Crystal record: Ta4Mn3Fe (Pmmm)

Ta4Mn3Fe was modelled from Nb4Mn3Fe (Pmmm) by replacing Nb by Ta.

We optimised the atoms and lattice with plane-wave PBEsol in VASP, keeping the symmetry. We then ran r2SCAN (VASP) and SCAN+rVV10 (VASP) on the result. For comparison we relaxed it with the machine-learned potential PET-OMat-S.

Computing times, on virtual CPUs of a shared Intel Xeon server
Method | k-points | One run
PBEsol (VASP) | 12×8×4 | not given
r2SCAN (VASP) | 12×8×4 | not given
SCAN+rVV10 (VASP) | 12×8×4 | not given
PET-OMat-S | n/a | under 1 s on 1 CPU
PBEsol+DMFT (w2dynamics) | 12×8×4 | 6.6 min on 16 CPUs
One run is the wall time to compute the 8-atom cell from scratch, at fixed geometry with those k-points, plus any analysis of its bands, orbitals and charges, which differs between methods. DMFT's k-points and times are for primitive cells, which can have fewer atoms, and one run covers its bands and all the iterations of its loop.

The formation energy's elemental references include antiferromagnetic fcc Mn. SCAN+rVV10 is the meta-GGA SCAN with nonlocal correlation for dispersion forces. The density of states is a broadened average over interpolated bands, and can be 20% or more from the value at the Fermi level itself. The spins were started parallel, and another order may lie lower.

The crystal is orthorhombic (Pmmm). Its primitive cell in fractional coordinates:
a, b, c = 3.031, 4.276, 8.538 Å; α, β, γ = 90°, 90°, 90°
Mn 0.5 0.5 0
Mn 0.5 0 0.2517
Mn 0.5 0 0.7483
Fe 0.5 0.5 0.5
Ta 0 0 0
Ta 0 0 0.5
Ta 0 0.5 0.2489
Ta 0 0.5 0.7511

Property | Method and value
Formation energy (eV/atom) | PBEsol gives −0.249, PET-OMat-S gives −0.257
Spin moment per atom (μB) | PBEsol gives 0.07, r2SCAN gives 0.10, SCAN+rVV10 gives 0.12
Volume per atom (Å³) | PBEsol gives 13.84, PET-OMat-S gives 14.34
Bulk modulus (GPa) | PET-OMat-S gives 221
Density of states within 0.4 eV of E_F (states/eV per atom) | PBEsol gives 0.62, r2SCAN gives 0.43, SCAN+rVV10 gives 0.43

It has no band gap in PBEsol, and the states at the Fermi level are mainly Mn d, Fe d and Ta d. Dynamical mean-field theory (PBEsol+DMFT in w2dynamics; U = 6.6 eV and J = 0.82 eV on Fe d; U = 6 eV and J = 0.76 eV on Mn d) describes the paramagnet at 600 K. Such results depend on U and J. The paramagnet is a Fermi liquid. It has a mass enhancement of 1.5 and no large unscreened d moment.

At 0 K, PET-OMat-S finds no imaginary vibration in a supercell of 64 atoms.